Relaxed structures: GaAl2P2As

In GaAl2P2As, every Ga atom was replaced by B or In. Each began in the structure of GaAl2P2As, and the atoms and the lattice relaxed within its symmetry.

GaAl2P2As (Imm2), relaxed in r2SCAN (GPAW):
{"group": "Imm2", "cell": {"a": 3.924, "b": 11.772, "c": 5.541}, "sites": [["Al", "4d", 0, 0.1709, 0.0054], ["As", "2a", 0, 0, 0.7519], ["Ga", "2b", 0, 0.5, 0.9898], ["P", "4d", 0, 0.3322, 0.7488]]}

BAl2P2As (Imm2), relaxed in PBEsol (VASP):
{"group": "Imm2", "cell": {"a": 3.668, "b": 11.065, "c": 5.316}, "sites": [["Al", "4d", 0, 0.1674, 0.0055], ["As", "2a", 0, 0, 0.7006], ["B", "2b", 0, 0.5, 0.982], ["P", "4d", 0, 0.3511, 0.7782]]}

BAl2P2As (Imm2), relaxed in PBE (GPAW):
{"group": "Imm2", "cell": {"a": 3.703, "b": 11.145, "c": 5.353}, "sites": [["Al", "4d", 0, 0.1674, 0.0063], ["As", "2a", 0, 0, 0.7012], ["B", "2b", 0, 0.5, 0.9808], ["P", "4d", 0, 0.3508, 0.7777]]}

InAl2P2As (Imm2), relaxed in PBEsol (VASP):
{"group": "Imm2", "cell": {"a": 3.999, "b": 12.041, "c": 5.664}, "sites": [["Al", "4d", 0, 0.1734, 0.0051], ["As", "2a", 0, 0, 0.7789], ["In", "2b", 0, 0.5, 0.9878], ["P", "4d", 0, 0.3241, 0.7366]]}

InAl2P2As (Imm2), relaxed in PBE (GPAW):
{"group": "Imm2", "cell": {"a": 4.035, "b": 12.159, "c": 5.722}, "sites": [["Al", "4d", 0, 0.1736, 0.0049], ["As", "2a", 0, 0, 0.7798], ["In", "2b", 0, 0.5, 0.9878], ["P", "4d", 0, 0.3237, 0.7363]]}

InAl2P2As (Imm2), held on the lattice of GaAl2P2As, relaxed in PBEsol (VASP):
{"group": "Imm2", "cell": {"a": 3.916, "b": 11.734, "c": 5.526}, "sites": [["Al", "4d", 0, 0.1735, 0.0061], ["As", "2a", 0, 0, 0.7799], ["In", "2b", 0, 0.5, 0.9868], ["P", "4d", 0, 0.3238, 0.7356]]}

InAl2P2As (Imm2), held on the lattice of GaAl2P2As, relaxed in PBE (GPAW):
{"group": "Imm2", "cell": {"a": 3.958, "b": 11.875, "c": 5.589}, "sites": [["Al", "4d", 0, 0.1736, 0.9941], ["As", "2a", 0, 0, 0.2195], ["In", "2b", 0, 0.5, 0.0131], ["P", "4d", 0, 0.3235, 0.2646]]}

InAl2P2As (Imm2), held on the lattice of GaAl2P2As, relaxed in r2SCAN (GPAW):
{"group": "Imm2", "cell": {"a": 3.924, "b": 11.772, "c": 5.541}, "sites": [["Al", "4d", 0, 0.1732, 0.0055], ["As", "2a", 0, 0, 0.7801], ["In", "2b", 0, 0.5, 0.9875], ["P", "4d", 0, 0.3236, 0.7357]]}
